Relaxed structures: Ni3Ag3Al2

The amount of Cd in Ni3Ag3Al2 was varied, by putting it in place of one Al atom (site 1 of 2) in cells of 32 and 16 atoms. In each cell the atoms and the lattice relaxed.

Cd substituting for Al (site 1 of 2) in Ni3Ag3Al2 (Pmm2), 12.5% Cd, relaxed in PBE (VASP):
{"group": "Imm2", "cell": {"a": 8.779, "b": 11.062, "c": 9.491}, "sites": [["Ag", "4d", 0, 0.123, 0.5808], ["Ag", "4d", 0, 0.1233, 0.0876], ["Ag", "4d", 0, 0.2498, 0.3369], ["Ag", "4d", 0, 0.2527, 0.8379], ["Ag", "4d", 0, 0.3777, 0.0842], ["Ag", "4d", 0, 0.3782, 0.5861], ["Al", "2a", 0, 0, 0.3352], ["Al", "2b", 0, 0.5, 0.336], ["Al", "2b", 0, 0.5, 0.8362], ["Al", "8e", 0.2494, 0.249, 0.6633], ["Cd", "2a", 0, 0, 0.8349], ["Ni", "4c", 0.2436, 0.5, 0.1715], ["Ni", "4c", 0.2497, 0, 0.1752], ["Ni", "8e", 0.2423, 0.3802, 0.4118], ["Ni", "8e", 0.25, 0.1163, 0.4094]]}

Cd substituting for Al (site 1 of 2) in Ni3Ag3Al2 (Pmm2), 25% Cd, relaxed in PBE (VASP):
{"group": "Fmm2", "cell": {"a": 8.862, "b": 11.072, "c": 9.525}, "sites": [["Ag", "8c", 0, 0.1225, 0.582], ["Ag", "8c", 0, 0.1242, 0.087], ["Ag", "8c", 0, 0.249, 0.3372], ["Al", "4a", 0, 0, 0.3349], ["Al", "8b", 0.25, 0.25, 0.164], ["Cd", "4a", 0, 0, 0.8354], ["Ni", "8d", 0.2431, 0, 0.1715], ["Ni", "16e", 0.2428, 0.1196, 0.4116]]}
